Relaxed structures from a DFT study of interstitial C in HfO2 (Pca21)

They can include metastable forms and reference structures, such as a clean host or a free molecule. Learned potentials proposed many of the starting structures, and made any amorphous part.

A periodic cell (CHf64O128, charge +4), relaxed in r2SCAN:
193
Lattice="0 10.0601 10.1175 0 10.0601 -10.1175 -10.4923 10.0601 0" pbc="T T T"
O -1.555 10.85 -9.293
O -6.466 15.268 -8.856
O -3.874 14.975 -8.806
O -9.071 19.898 -8.775
O -7.159 17.919 -8.339
O -2.001 13.081 -8.164
Hf -5.446 13.926 -7.567
Hf -8.038 16.224 -7.627
Hf -2.878 11.323 -7.527
Hf -10.479 18.725 -7.3
O -1.369 10.203 -6.535
O -4.055 14.909 -6.31
O -6.684 15.287 -6.318
O -9.238 19.986 -6.264
O -8.72 17.386 -5.938
O -5.967 12.916 -5.786
O -0.704 12.929 -5.766
O -3.359 17.263 -5.76
O -5.995 17.93 -5.783
O -0.748 7.854 -5.659
O -3.347 12.236 -5.735
O -8.547 22.311 -5.732
Hf -2.495 8.927 -5.081
Hf -7.694 13.893 -5.062
Hf -2.457 13.938 -5.053
Hf -5.111 11.235 -5.034
Hf -10.316 16.201 -5.043
Hf -5.108 16.256 -5.038
Hf -7.697 18.946 -5.033
Hf -10.313 21.33 -5.037
O -1.239 10.254 -3.877
O -3.895 19.871 -3.888
O -1.22 5.212 -3.799
O -3.861 9.865 -3.8
O -6.484 10.246 -3.795
O -9.113 14.871 -3.807
O -3.85 14.891 -3.797
O -6.484 15.262 -3.79
O -1.222 15.286 -3.8
O -9.098 19.92 -3.775
O -6.476 20.308 -3.787
O -9.083 24.975 -3.801
O -7.172 12.903 -3.257
O -9.782 17.238 -3.261
O -7.175 17.919 -3.268
O -1.949 7.897 -3.248
O -4.564 12.219 -3.232
O -1.929 12.926 -3.247
O -4.553 17.246 -3.231
O -1.917 17.96 -3.241
O -9.792 22.29 -3.236
O -7.16 22.99 -3.227
Hf -0.163 3.878 -2.609
Hf -0.189 8.885 -2.557
Hf -8.021 11.205 -2.57
Hf -2.803 16.244 -2.561
Hf -2.798 6.217 -2.519
Hf -5.42 8.888 -2.538
Hf -2.807 11.241 -2.528
Hf -5.423 13.904 -2.516
Hf -0.181 13.917 -2.524
Hf -8.051 16.249 -2.528
Hf -5.443 18.926 -2.527
Hf -8.052 21.29 -2.522
O -1.383 5.106 -1.261
O -4.04 9.858 -1.272
O -1.413 10.24 -1.305
O -6.658 10.252 -1.263
O -9.306 14.84 -1.268
O -4.037 14.904 -1.27
O -6.659 15.294 -1.262
O -1.413 15.314 -1.269
O -9.298 19.915 -1.264
O -4.029 19.988 -1.324
O -6.681 20.286 -1.255
O -9.282 24.963 -1.281
O -0.722 7.857 -0.753
O -3.318 7.156 -0.699
O -5.954 7.879 -0.734
O -3.33 12.232 -0.718
O -8.548 12.274 -0.726
O -5.956 12.931 -0.704
O -0.707 12.934 -0.714
O -8.565 17.232 -0.729
O -3.338 17.244 -0.729
O -5.944 17.956 -0.715
O -0.743 18.091 -0.718
O -8.559 22.282 -0.715
O -5.857 22.943 -0.715
O -8.599 27.326 -0.744
O -3.056 22.163 -0.551
O -0.896 2.565 -0.518
Hf -5.091 6.213 0.011
Hf -7.652 8.835 0.001
Hf -2.455 8.892 -0.015
Hf -5.068 11.234 0.005
Hf -2.455 13.921 0.002
Hf -7.659 13.973 0.025
Hf -5.088 16.25 -0.005
Hf -10.297 16.279 -0.008
Hf -7.725 18.929 0.007
Hf -5.154 21.209 0.032
Hf -10.326 21.294 -0.009
Hf -7.694 23.953 0.001
Hf -10.329 26.326 -0.04
Hf -2.504 4.069 0.137
Hf -9.937 11.194 0.13
Hf -2.542 18.82 0.072
O -3.833 9.88 1.242
O -1.216 10.252 1.237
O -9.095 24.942 1.223
O -1.226 5.273 1.254
O -6.46 10.251 1.276
O -9.088 14.905 1.266
O -3.834 14.922 1.265
O -6.451 15.29 1.266
O -1.222 15.319 1.259
O -9.085 19.934 1.262
O -3.876 19.934 1.274
O -6.481 20.298 1.269
O -9.78 27.269 1.745
O -4.547 7.227 1.804
O -1.928 7.914 1.822
O -4.538 12.236 1.825
O -7.155 12.934 1.817
O -1.926 12.942 1.823
O -9.78 17.275 1.788
O -4.471 17.311 1.759
O -7.149 17.936 1.811
O -1.827 18.08 1.829
O -9.801 22.289 1.815
O -4.56 22.325 1.772
O -7.176 22.975 1.81
O -9.743 12.239 1.87
Hf -5.421 8.885 2.524
Hf -0.169 8.899 2.515
Hf -2.796 11.232 2.516
Hf -5.404 13.926 2.534
Hf -0.182 13.919 2.517
Hf -8.046 16.269 2.542
Hf -2.79 16.279 2.528
Hf -5.429 18.938 2.548
Hf -8.067 21.294 2.541
Hf -0.188 3.885 2.567
Hf -2.813 6.267 2.584
Hf -7.973 11.278 2.626
O -1.402 5.246 3.796
O -4.037 9.874 3.751
O -6.642 10.239 3.817
O -1.408 10.26 3.781
O -9.28 14.903 3.798
O -4.007 14.92 3.783
O -6.645 15.29 3.795
O -1.402 15.303 3.794
O -9.295 19.932 3.792
O -4.052 19.97 3.8
O -6.673 20.304 3.791
O -9.267 24.965 3.779
O -0.712 7.883 4.329
O -5.952 12.918 4.324
O -8.587 17.261 4.333
O -3.34 17.293 4.312
O -5.95 17.949 4.345
O -3.324 12.203 4.392
O -0.704 12.942 4.358
O -8.592 22.28 4.355
Hf -2.435 8.866 5.015
Hf -5.114 11.216 5.013
Hf -2.464 13.92 5.048
Hf -10.326 16.254 5.047
Hf -7.685 13.946 5.077
Hf -5.067 16.269 5.067
Hf -7.707 18.936 5.051
Hf -10.328 21.297 5.051
O -1.244 10.227 6.317
O -3.833 14.897 6.334
O -6.455 15.287 6.324
O -9.1 19.92 6.316
O -4.559 12.225 6.866
O -1.918 12.907 6.88
O -4.54 17.246 6.888
O -9.791 17.26 6.864
O -7.171 17.944 6.866
O -9.804 22.273 6.905
Hf -2.888 11.186 7.325
Hf -0.137 8.829 7.548
Hf -5.431 13.926 7.588
Hf -8.027 16.248 7.588
O -1.507 10.562 8.809
O -4.02 14.848 8.896
O -6.65 15.257 8.852
O -9.246 19.907 8.856
C -1.807 11.542 9.749

A periodic cell (CHf64O128, charge +4), relaxed in r2SCAN:
193
Lattice="0 10.0601 10.1175 0 10.0601 -10.1175 -10.4923 10.0601 0" pbc="T T T"
O -1.157 10.324 -8.811
O -3.854 14.9 -8.838
O -6.471 15.309 -8.844
O -1.809 12.997 -8.284
O -7.187 18.012 -8.27
Hf -2.777 11.27 -7.571
Hf -5.427 13.934 -7.578
Hf -8.046 16.281 -7.578
Hf -0.167 8.9 -7.542
C -9.668 22.626 -6.497
O -4.073 14.941 -6.29
O -6.675 15.294 -6.314
O -9.229 19.99 -6.306
O -1.404 10.283 -6.239
O -0.289 12.803 -5.893
O -3.232 12.292 -5.79
O -5.926 12.93 -5.766
O -8.585 17.273 -5.759
O -3.352 17.278 -5.764
O -5.949 17.96 -5.781
O -8.598 22.359 -5.828
O -0.68 7.938 -5.734
Hf -7.697 13.915 -5.058
Hf -2.484 8.856 -5.028
Hf -5.063 11.251 -5.045
Hf -2.578 14.002 -4.969
Hf -10.329 16.253 -5.048
Hf -5.11 16.29 -5.026
Hf -7.663 18.91 -5.045
Hf -10.381 20.982 -4.787
O -1.207 5.203 -3.801
O -3.824 9.894 -3.781
O -6.442 10.268 -3.789
O -9.08 14.892 -3.811
O -3.849 14.93 -3.758
O -1.207 15.248 -3.815
O -6.459 15.272 -3.782
O -3.839 19.938 -3.79
O -6.471 20.319 -3.789
O -9.063 24.967 -3.785
O -1.247 10.126 -3.667
O -9.08 19.852 -3.747
O -1.845 12.836 -3.382
O -4.506 12.277 -3.266
O -7.151 17.934 -3.264
O -1.916 17.942 -3.253
O -9.767 22.253 -3.278
O -7.154 22.986 -3.266
O -1.917 7.838 -3.234
O -7.172 12.92 -3.23
O -9.799 17.216 -3.199
O -4.546 17.274 -3.222
Hf -0.169 3.853 -2.53
Hf -2.803 6.19 -2.517
Hf -5.425 8.89 -2.52
Hf -8.034 11.232 -2.523
Hf -2.808 11.239 -2.49
Hf -5.438 13.919 -2.503
Hf -0.164 13.909 -2.518
Hf -8.027 16.244 -2.542
Hf -2.804 16.305 -2.48
Hf -5.419 18.959 -2.508
Hf -8.016 21.308 -2.477
Hf -0.182 8.78 -2.402
O -1.402 5.199 -1.284
O -4.055 9.888 -1.255
O -6.676 10.249 -1.251
O -9.256 14.893 -1.289
O -4.053 14.92 -1.251
O -6.664 15.288 -1.254
O -1.415 15.269 -1.281
O -9.295 24.972 -1.263
O -1.443 10.237 -1.218
O -9.29 19.947 -1.247
O -4.029 19.937 -1.25
O -6.653 20.317 -1.248
O -0.733 12.9 -0.765
O -3.343 7.203 -0.706
O -5.973 7.882 -0.715
O -0.737 7.887 -0.654
O -3.348 12.264 -0.739
O -5.982 12.913 -0.729
O -8.588 17.292 -0.735
O -3.331 17.273 -0.687
O -5.959 17.955 -0.711
O -0.717 17.957 -0.721
O -8.58 22.316 -0.729
O -3.316 22.3 -0.718
O -5.948 22.977 -0.71
O -8.581 27.322 -0.712
O -0.688 2.875 -0.65
O -8.619 12.209 -0.638
Hf -10.377 11.148 -0.134
Hf -10.278 16.286 -0.069
Hf -2.485 3.868 -0.024
Hf -5.086 6.191 -0.009
Hf -7.694 8.863 -0.007
Hf -2.488 8.895 0.043
Hf -5.051 11.26 -0.008
Hf -7.696 13.91 -0.019
Hf -2.456 13.937 0.01
Hf -5.096 16.273 0.022
Hf -2.456 18.942 0.032
Hf -7.688 18.968 0.021
Hf -10.333 21.299 0.02
Hf -5.058 21.3 0.027
Hf -7.705 23.987 0.025
Hf -10.332 26.333 0.009
O -1.336 5.429 1.179
O -9.071 10.031 1.234
O -6.397 10.222 1.25
O -9.154 14.892 1.221
O -3.832 9.902 1.279
O -1.203 10.263 1.288
O -3.851 14.909 1.269
O -6.497 15.261 1.276
O -1.221 15.3 1.26
O -9.077 19.935 1.276
O -3.802 19.96 1.283
O -6.439 20.316 1.275
O -9.088 24.995 1.266
O -4.566 7.211 1.796
O -4.547 12.248 1.812
O -7.17 12.883 1.794
O -1.917 12.931 1.8
O -9.807 17.229 1.822
O -4.54 17.278 1.818
O -7.162 17.958 1.824
O -1.907 17.991 1.845
O -9.775 22.317 1.801
O -4.483 22.326 1.819
O -7.148 22.986 1.817
O -9.774 27.389 1.795
O -1.967 7.952 1.884
O -9.665 12.413 2.347
Hf -0.328 4.243 2.373
Hf -7.805 11.099 2.432
Hf -2.883 6.276 2.544
Hf -5.368 8.88 2.549
Hf -0.176 8.896 2.543
Hf -5.408 13.93 2.539
Hf -0.171 13.927 2.539
Hf -8.04 16.298 2.53
Hf -2.794 16.267 2.519
Hf -8.044 21.302 2.544
Hf -2.78 11.254 2.551
Hf -5.403 18.97 2.55
O -1.442 5.161 3.788
O -4.027 9.885 3.808
O -6.616 10.257 3.806
O -1.405 10.257 3.81
O -9.29 14.901 3.772
O -4.029 14.909 3.792
O -6.626 15.338 3.802
O -1.412 15.305 3.793
O -9.283 19.934 3.801
O -4.013 19.978 3.799
O -6.651 20.328 3.801
O -9.287 24.981 3.786
O -3.347 12.252 4.349
O -6.013 12.916 4.337
O -0.71 12.926 4.342
O -8.558 17.255 4.35
O -3.317 17.267 4.33
O -8.578 22.299 4.349
O -0.71 7.871 4.352
O -5.928 17.983 4.357
Hf -2.451 8.903 5.063
Hf -5.055 11.251 5.087
Hf -2.443 13.931 5.069
Hf -7.576 14.086 5.144
Hf -10.298 16.299 5.099
Hf -5.038 16.303 5.058
Hf -7.686 18.965 5.063
Hf -10.32 21.3 5.071
O -1.214 10.245 6.329
O -3.837 14.905 6.329
O -6.435 15.307 6.337
O -9.07 19.936 6.32
O -4.537 12.232 6.883
O -1.915 12.916 6.885
O -9.785 17.255 6.875
O -4.532 17.281 6.863
O -7.169 17.96 6.881
O -9.796 22.269 6.916
Hf -0.182 8.872 7.565
Hf -2.802 11.237 7.584
Hf -5.406 13.902 7.62
Hf -8.037 16.288 7.629
O -9.288 19.894 8.825
O -1.406 10.254 8.854
O -4.033 14.891 8.864
O -6.658 15.272 8.856

A periodic cell (CHf32O64, charge +4), relaxed in r2SCAN:
97
Lattice="10.4923 0 0 5.2462 -10.0601 0 5.2462 0 -10.1175" pbc="T T T"
Hf 13.364 -1.107 -10.114
Hf 18.523 -6.307 -10.012
Hf 15.957 -3.755 -9.972
Hf 13.422 -6.578 -9.834
Hf 10.191 -3.593 -9.818
O 12.185 -4.846 -9.336
O 14.517 -9.927 -8.851
O 19.785 -9.897 -8.872
O 11.908 -0.223 -8.855
O 17.259 -5.181 -8.818
O 14.664 -4.966 -8.816
O 6.647 -0.16 -8.84
O 9.348 -5.01 -8.694
O 8.747 -2.416 -8.589
O 11.4 -7.691 -8.467
O 16.517 -7.878 -8.385
O 13.919 -2.23 -8.403
O 8.645 -7.351 -8.306
O 6.07 -2.811 -8.232
O 11.236 -2.844 -8.215
O 13.96 -7.324 -8.124
Hf 18.167 -8.952 -7.556
Hf 5.077 -1.167 -7.565
Hf 12.934 -8.967 -7.518
Hf 15.689 -6.237 -7.516
Hf 7.745 -3.885 -7.477
Hf 13.04 -3.793 -7.519
Hf 10.34 -1.153 -7.547
Hf 10.259 -6.374 -7.411
O 11.735 -5.223 -6.53
O 9.087 -9.9 -6.329
O 14.329 -9.892 -6.312
O 6.471 -5.206 -6.287
O 14.342 -4.852 -6.299
O 6.467 -0.221 -6.316
O 11.691 -0.207 -6.308
O 9.073 -4.918 -6.208
O 9.712 -2.237 -5.866
O 7.127 -7.882 -5.819
O 12.342 -7.877 -5.817
O 12.398 -2.877 -5.779
O 4.487 -2.205 -5.833
O 9.736 -7.266 -5.694
O 15.044 -7.189 -5.715
O 7.167 -2.89 -5.702
Hf 13.291 -6.221 -5.077
Hf 5.341 -3.863 -5.058
Hf 10.661 -3.875 -5.093
Hf 10.664 -8.951 -5.026
Hf 15.894 -8.875 -5.019
Hf 7.974 -6.251 -4.99
Hf 8.036 -1.172 -5.046
Hf 13.26 -1.189 -5.025
O 11.848 -5.258 -3.865
O 9.247 -9.87 -3.813
O 14.523 -9.87 -3.791
O 6.589 -5.238 -3.781
O 6.648 -0.179 -3.804
O 11.886 -0.167 -3.792
O 9.246 -4.803 -3.686
O 14.467 -4.815 -3.745
O 11.171 -2.823 -3.351
O 11.205 -7.923 -3.258
O 5.937 -7.841 -3.251
O 13.805 -7.205 -3.265
O 5.945 -2.785 -3.332
O 3.3 -2.176 -3.258
O 8.572 -2.11 -3.264
O 8.569 -7.194 -3.229
Hf 7.642 -3.777 -2.808
Hf 7.674 -8.87 -2.559
Hf 10.341 -6.286 -2.583
Hf 5.036 -1.141 -2.574
Hf 12.962 -8.912 -2.545
Hf 4.961 -6.202 -2.509
Hf 12.84 -3.848 -2.517
Hf 10.346 -1.171 -2.538
O 9.095 -9.784 -1.282
O 14.36 -9.843 -1.263
O 11.356 -5.05 -1.309
O 6.125 -4.751 -1.285
O 6.508 -0.264 -1.267
O 1.208 -0.155 -1.265
O 3.569 -4.874 -1.158
O 8.38 -4.789 -1.04
O 7.13 -7.852 -0.792
O 12.374 -7.882 -0.782
O 1.859 -2.772 -0.751
O 9.713 -2.234 -0.783
O 4.469 -2.076 -0.832
O 4.535 -7.182 -0.731
O 9.785 -7.184 -0.706
O 7.102 -2.95 -0.565
C 7.197 -4.324 -0.482
Hf 2.761 -1.089 -0.06
Hf 5.416 -8.858 -0.018
Hf 10.71 -8.95 -0.013

A periodic cell (CHf64O128, charge +4), relaxed in r2SCAN:
193
Lattice="0 10.0601 10.1175 0 10.0601 -10.1175 -10.4923 10.0601 0" pbc="T T T"
O -1.205 10.248 -8.837
O -9.068 19.92 -8.842
O -6.445 15.115 -8.737
O -7 17.691 -8.572
O -1.778 12.801 -8.084
Hf -0.168 8.869 -7.569
Hf -2.796 11.131 -7.51
Hf -8.081 16.219 -7.526
Hf -5.519 13.758 -7.439
O -4.024 14.913 -6.55
O -1.401 10.244 -6.299
O -6.692 15.224 -6.261
O -9.283 19.93 -6.31
O -0.716 7.876 -5.781
O -3.379 12.241 -5.796
O -8.597 17.264 -5.791
O -5.999 17.906 -5.804
O -8.577 22.306 -5.787
O -5.997 12.869 -5.715
O -0.662 12.929 -5.687
O -3.328 17.251 -5.742
Hf -2.445 8.888 -5.058
Hf -5.102 16.229 -5.068
Hf -5.068 11.199 -5.005
Hf -7.757 13.906 -4.985
Hf -2.419 13.889 -5.048
Hf -10.334 16.273 -5.032
Hf -7.71 18.926 -5.011
Hf -10.305 21.291 -5.015
O -3.855 14.886 -3.879
O -3.827 9.894 -3.792
O -6.477 10.26 -3.793
O -1.208 10.256 -3.782
O -6.478 15.283 -3.766
O -1.225 15.283 -3.771
O -9.078 19.939 -3.778
O -3.845 19.933 -3.786
O -6.461 20.29 -3.778
O -9.086 24.958 -3.761
O -1.224 5.239 -3.681
O -9.116 14.885 -3.745
O -1.91 7.935 -3.273
O -9.791 17.301 -3.281
O -4.557 17.252 -3.282
O -4.559 12.225 -3.217
O -7.188 12.914 -3.224
O -1.932 12.921 -3.241
O -7.188 17.937 -3.216
O -1.926 17.948 -3.232
O -9.774 22.294 -3.219
O -7.155 22.976 -3.232
Hf -2.847 6.273 -2.816
Hf -5.435 8.927 -2.568
Hf -0.159 3.764 -2.539
Hf -0.154 8.909 -2.521
Hf -8.046 11.232 -2.534
Hf -2.794 11.252 -2.511
Hf -5.459 13.913 -2.506
Hf -0.179 13.925 -2.507
Hf -2.818 16.25 -2.541
Hf -8.103 16.279 -2.468
Hf -5.419 18.914 -2.515
Hf -8.046 21.281 -2.51
O -6.66 10.305 -1.266
O -1.383 10.267 -1.259
O -4.078 14.916 -1.292
O -9.275 19.923 -1.252
O -4.043 19.941 -1.26
O -6.65 20.319 -1.253
O -4.005 9.804 -1.247
O -9.567 15.024 -1.247
O -6.769 15.232 -1.232
O -1.449 15.286 -1.244
O -9.34 24.967 -1.226
O -6.799 25.347 -1.17
O -2.068 5.282 -1.018
O -0.769 7.833 -0.763
O -6.009 7.968 -0.832
O -8.639 12.292 -0.771
O -3.373 22.332 -0.815
O -0.758 2.868 -0.683
O -3.333 12.211 -0.7
O -5.951 12.909 -0.685
O -0.713 12.916 -0.704
O -8.597 17.284 -0.673
O -3.347 17.275 -0.734
O -5.965 17.93 -0.722
O -0.719 17.962 -0.697
O -8.577 22.279 -0.716
O -5.96 22.996 -0.729
O -8.616 27.362 -0.737
O -3.367 7.119 -0.573
C -3.262 5.753 -0.482
Hf -7.736 8.933 -0.047
Hf -2.39 8.978 0.027
Hf -10.297 11.201 0.024
Hf -5.071 11.223 0.015
Hf -2.452 13.913 0.012
Hf -5.072 16.263 0.023
Hf -2.46 18.935 0.01
Hf -7.683 18.958 0.009
Hf -10.306 21.315 0.009
Hf -5.091 21.286 -0.028
Hf -7.737 23.938 0.036
Hf -10.336 26.332 0.021
Hf -7.687 13.873 0.073
Hf -10.308 16.343 0.157
Hf -2.381 3.468 0.338
Hf -5.533 6.47 0.309
O -3.546 5.247 0.789
O -1.089 5.07 1.313
O -3.82 9.853 1.29
O -6.466 10.178 1.28
O -1.217 10.238 1.259
O -8.991 14.932 1.31
O -3.813 14.901 1.259
O -6.411 15.266 1.299
O -1.198 15.28 1.301
O -9.085 19.912 1.277
O -3.853 19.982 1.272
O -6.432 20.318 1.272
O -9.069 24.949 1.306
O -4.311 22.543 1.621
O -1.843 7.845 1.736
O -9.727 12.239 1.779
O -4.542 12.205 1.817
O -7.134 12.878 1.817
O -1.919 12.914 1.824
O -4.515 17.267 1.818
O -7.147 17.95 1.799
O -1.921 17.955 1.83
O -9.79 22.283 1.819
O -7.143 22.864 1.812
O -9.743 27.334 1.827
O -4.51 7.225 1.926
O -9.744 17.275 1.889
Hf -2.801 11.245 2.548
Hf -5.396 13.896 2.541
Hf -2.783 16.25 2.55
Hf -5.432 18.93 2.528
Hf -0.035 3.84 2.626
Hf -2.694 6.287 2.65
Hf -5.396 8.925 2.599
Hf -0.158 8.905 2.562
Hf -8.032 11.219 2.566
Hf -0.182 13.899 2.556
Hf -7.981 16.279 2.574
Hf -8.062 21.242 2.56
O -1.376 5.206 3.829
O -4.039 9.866 3.82
O -6.669 10.216 3.815
O -1.415 10.233 3.793
O -9.233 14.917 3.846
O -4.039 14.894 3.787
O -6.647 15.26 3.824
O -1.422 15.266 3.849
O -9.289 19.912 3.814
O -4.032 19.907 3.806
O -6.653 20.293 3.803
O -9.306 24.955 3.834
O -0.743 7.856 4.312
O -3.345 12.221 4.34
O -5.964 12.905 4.35
O -5.971 17.926 4.308
O -8.594 22.284 4.346
O -0.722 12.899 4.352
O -3.314 17.222 4.404
O -8.577 17.263 4.371
Hf -5.12 16.246 5.029
Hf -2.453 8.89 5.099
Hf -5.096 11.238 5.092
Hf -7.699 13.917 5.089
Hf -2.464 13.87 5.058
Hf -10.315 16.269 5.097
Hf -7.709 18.936 5.078
Hf -10.329 21.272 5.056
O -1.217 10.238 6.325
O -3.865 14.869 6.31
O -9.092 19.934 6.333
O -6.464 15.292 6.369
O -4.535 17.331 6.788
O -9.787 22.289 6.843
O -4.555 12.254 6.865
O -1.91 12.905 6.861
O -9.805 17.273 6.874
O -7.168 17.952 6.859
Hf -0.192 8.877 7.608
Hf -2.807 11.217 7.57
Hf -5.491 13.894 7.617
Hf -8.069 16.274 7.614
O -4.302 15.36 8.828
O -1.423 10.269 8.864
O -9.282 19.949 8.858

A periodic cell (CHf32O64), relaxed in r2SCAN:
97
Lattice="10.4923 0 0 5.2462 -10.0601 0 5.2462 0 -10.1175" pbc="T T T"
Hf 18.524 -6.205 -10.105
Hf 8.049 -1.192 -10.115
O 14.587 -9.919 -8.862
O 19.795 -9.821 -8.912
O 17.105 -5.214 -8.855
O 9.195 -4.728 -8.887
O 11.929 -0.183 -8.865
O 6.657 -0.08 -8.912
O 10.86 -7.547 -8.824
O 11.907 -5.157 -8.845
O 14.51 -4.864 -8.848
O 16.388 -7.908 -8.294
O 13.698 -7.245 -8.271
O 11.19 -2.863 -8.308
O 5.942 -2.821 -8.332
O 13.821 -2.147 -8.316
O 8.472 -7.11 -8.224
O 8.538 -2.106 -8.245
C 11.418 -7.74 -7.69
Hf 18.183 -8.857 -7.599
Hf 15.547 -6.204 -7.577
Hf 7.646 -3.826 -7.598
Hf 12.956 -3.843 -7.571
Hf 10.38 -1.2 -7.57
Hf 5.081 -1.122 -7.623
Hf 13.119 -9.063 -7.532
Hf 10.216 -6.001 -7.488
O 9.134 -9.824 -6.371
O 14.434 -9.935 -6.264
O 6.425 -5.212 -6.335
O 11.701 -5.162 -6.283
O 9.024 -4.777 -6.279
O 14.317 -4.847 -6.325
O 6.526 -0.253 -6.347
O 11.755 -0.185 -6.343
O 7.176 -7.897 -5.759
O 15.057 -7.205 -5.779
O 7.156 -2.874 -5.753
O 12.418 -2.829 -5.77
O 4.554 -2.156 -5.817
O 9.812 -2.186 -5.751
O 9.784 -7.147 -5.668
O 12.58 -8.049 -5.489
Hf 10.723 -8.858 -5.08
Hf 5.401 -3.849 -5.059
Hf 13.326 -1.152 -5.085
Hf 15.936 -8.897 -5.048
Hf 8.021 -6.204 -5.031
Hf 13.287 -6.229 -5.039
Hf 10.679 -3.845 -5.005
Hf 8.051 -1.207 -5.036
O 9.302 -9.864 -3.823
O 14.529 -9.883 -3.791
O 6.644 -5.224 -3.794
O 11.909 -5.24 -3.768
O 9.28 -4.843 -3.768
O 14.522 -4.847 -3.801
O 6.649 -0.222 -3.793
O 11.915 -0.205 -3.83
O 3.331 -2.177 -3.265
O 8.573 -2.207 -3.252
O 5.939 -7.922 -3.238
O 11.152 -7.919 -3.194
O 8.544 -7.185 -3.215
O 13.808 -7.178 -3.233
O 5.94 -2.872 -3.239
O 11.21 -2.887 -3.218
Hf 7.718 -8.902 -2.558
Hf 12.925 -8.875 -2.568
Hf 10.311 -1.211 -2.567
Hf 5.052 -6.224 -2.534
Hf 10.307 -6.211 -2.508
Hf 7.681 -3.88 -2.524
Hf 12.962 -3.868 -2.518
Hf 5.074 -1.173 -2.539
O 9.078 -9.874 -1.27
O 14.3 -9.92 -1.325
O 6.446 -5.246 -1.256
O 11.698 -5.228 -1.256
O 3.844 -4.861 -1.27
O 1.239 -0.267 -1.338
O 6.455 -0.198 -1.276
O 9.06 -4.851 -1.249
O 7.141 -7.912 -0.771
O 4.447 -7.269 -0.835
O 12.396 -7.896 -0.707
O 9.764 -7.198 -0.679
O 1.934 -2.885 -0.694
O 7.157 -2.863 -0.729
O 4.537 -2.174 -0.716
O 9.793 -2.172 -0.726
Hf 5.372 -8.98 -0.221
Hf 10.674 -8.892 -0.017
Hf 8.001 -6.219 0
Hf 5.417 -3.866 -0.005
Hf 10.65 -3.872 0.001
Hf 8.03 -1.186 -0.011

A periodic cell (CHf32O64, charge -2), relaxed in r2SCAN:
97
Lattice="10.4923 0 0 5.2462 -10.0601 0 5.2462 0 -10.1175" pbc="T T T"
Hf 10.631 -8.873 -10.082
Hf 15.87 -8.855 -10.092
Hf 13.284 -6.171 -10.061
Hf 18.507 -6.166 -10.089
Hf 10.651 -3.858 -10.093
Hf 15.953 -3.871 -10.08
Hf 8 -1.183 -10.081
Hf 13.277 -1.199 -10.062
O 15.189 -5.764 -9.509
O 14.521 -9.867 -8.838
O 19.75 -9.851 -8.826
O 11.806 -5.273 -8.84
O 17.321 -5.066 -8.825
O 9.308 -4.818 -8.832
C 14.511 -4.705 -8.766
O 6.649 -0.156 -8.839
O 11.886 -0.19 -8.829
O 11.144 -7.912 -8.261
O 16.426 -7.887 -8.3
O 8.55 -7.188 -8.291
O 11.211 -2.848 -8.303
O 6.032 -2.726 -8.31
O 8.61 -2.146 -8.294
O 13.747 -7.25 -8.245
O 13.779 -2.098 -8.215
Hf 12.917 -8.899 -7.552
Hf 18.152 -8.866 -7.579
Hf 10.305 -6.194 -7.588
Hf 12.946 -3.912 -7.581
Hf 5.045 -1.16 -7.562
Hf 10.334 -1.158 -7.578
Hf 15.506 -6.167 -7.499
Hf 7.721 -3.788 -7.541
O 14.316 -9.87 -6.298
O 9.048 -9.839 -6.284
O 6.43 -5.171 -6.308
O 11.682 -5.216 -6.314
O 9.076 -4.827 -6.328
O 6.432 -0.196 -6.285
O 11.686 -0.179 -6.29
O 14.268 -4.849 -6.164
O 7.115 -7.852 -5.798
O 12.386 -7.896 -5.753
O 9.766 -7.193 -5.776
O 4.532 -2.161 -5.756
O 9.764 -2.17 -5.78
O 14.994 -7.222 -5.69
O 7.148 -2.842 -5.711
O 12.389 -2.832 -5.724
Hf 8.018 -6.177 -5.085
Hf 10.669 -3.839 -5.056
Hf 10.638 -8.875 -5.039
Hf 15.913 -8.885 -5.006
Hf 13.253 -6.229 -4.992
Hf 5.379 -3.847 -5.016
Hf 8.032 -1.157 -5.022
Hf 13.275 -1.162 -5.024
O 9.306 -9.867 -3.751
O 14.532 -9.867 -3.759
O 6.644 -5.215 -3.788
O 11.886 -5.19 -3.797
O 9.263 -4.827 -3.835
O 6.661 -0.183 -3.757
O 11.937 -0.149 -3.751
O 14.524 -4.847 -3.716
O 8.538 -7.204 -3.36
O 11.213 -7.852 -3.29
O 5.94 -7.877 -3.209
O 13.799 -7.199 -3.181
O 5.919 -2.854 -3.226
O 11.175 -2.84 -3.233
O 3.324 -2.184 -3.249
O 8.562 -2.164 -3.234
Hf 12.904 -8.878 -2.481
Hf 5.066 -6.201 -2.482
Hf 10.266 -6.199 -2.546
Hf 7.68 -3.853 -2.529
Hf 12.931 -3.861 -2.518
Hf 5.048 -1.181 -2.485
Hf 10.307 -1.173 -2.475
Hf 7.728 -8.822 -2.445
O 9.019 -4.879 -1.366
O 6.426 -5.188 -1.257
O 11.711 -5.246 -1.296
O 8.993 -9.977 -1.248
O 14.27 -9.87 -1.229
O 3.813 -4.823 -1.228
O 1.152 -0.165 -1.232
O 6.394 -0.151 -1.236
O 9.621 -7.468 -1.03
O 1.923 -2.825 -0.761
O 7.093 -7.868 -0.687
O 12.361 -7.859 -0.689
O 4.509 -7.188 -0.686
O 7.143 -2.83 -0.73
O 4.53 -2.184 -0.689
O 9.764 -2.168 -0.7
